Crystal record: CsKZn2Bi2 (P-3m1)

This crystal was built from CsKZn2As2 (P-3m1) by replacing As by Bi.

Method
The geometry is from PBEsol (VASP, 450 eV cutoff) under symmetry constraints. Values from the hybrid HSE06 (VASP), the machine-learned potential PET-OMat-S and r2SCAN (GPAW) follow a separate relaxation.

Computing times, on virtual CPUs of a shared Intel Xeon server
Method | k-points | One run
PBEsol (VASP) | 7×7×3 | not given
r2SCAN (GPAW) | 7×7×3 | 14 min on 8 CPUs
B1WC (VASP) | 4×4×2 | not given
HSE06 (VASP) | 4×4×2 | not given
PET-OMat-S | n/a | under 1 s on 1 CPU
One run is the wall time to compute the 6-atom cell from scratch, at fixed geometry with those k-points, plus any analysis of its bands, orbitals and charges, which differs between methods. Semilocal runs correct the energies, forces and stresses of B1WC (VASP) and HSE06 (VASP) for a coarse k-mesh, and a single run's time leaves them out.

Structure
{"space_group": "P-3m1 (No. 164)", "abc_angstrom": [4.671, 4.671, 11.235], "angles": [90, 90, 120], "sites": [["K", "1b", 0, 0, 0.5], ["Zn", "2d", 0.3333, 0.6667, 0.2736], ["Bi", "2d", 0.6667, 0.3333, 0.2646], ["Cs", "1a", 0, 0, 0]]}

Properties
Property | PBEsol | HSE06 | PET-OMat-S | r2SCAN
Formation energy (eV/atom) | −0.260 | −0.351 | −0.258 | −0.388
Volume per atom (Å³) | 35.38 | 36.50 | 38.26 | 36.33
Bulk modulus (GPa) | 23 | n/a | 17 | 22
Shear modulus (GPa) | 14 | n/a | 12 | 15
Debye temperature from elasticity (K) | 159 | n/a | 150 | 163
Highest TO phonon at Γ (cm⁻¹) | 165 | n/a | 152 | 158

It has no band gap in PBEsol. It has none in HSE06 either. MS-PBEl in the program VASP has no result, as its relaxation didn't settle in 14 steps.

Stability
At 0 K, PBEsol finds no imaginary vibration at the zone centre.